Relaxed structures: Hf2Mn3Fe

In Hf2Mn3Fe, every Mn atom was replaced by Co, Mo or Re. Each began in the structure of Hf2Mn3Fe, and the atoms and the lattice relaxed within its symmetry.

Hf2Mo3Fe (R-3m), held on the lattice of Hf2Mn3Fe, relaxed in PBEsol (VASP):
{"group": "R-3m", "cell": {"a": 4.818, "c": 12.094}, "sites": [["Fe", "3a", 0, 0, 0], ["Hf", "6c", 0, 0, 0.3728], ["Mo", "9d", 0, 0.5, 0.5]]}
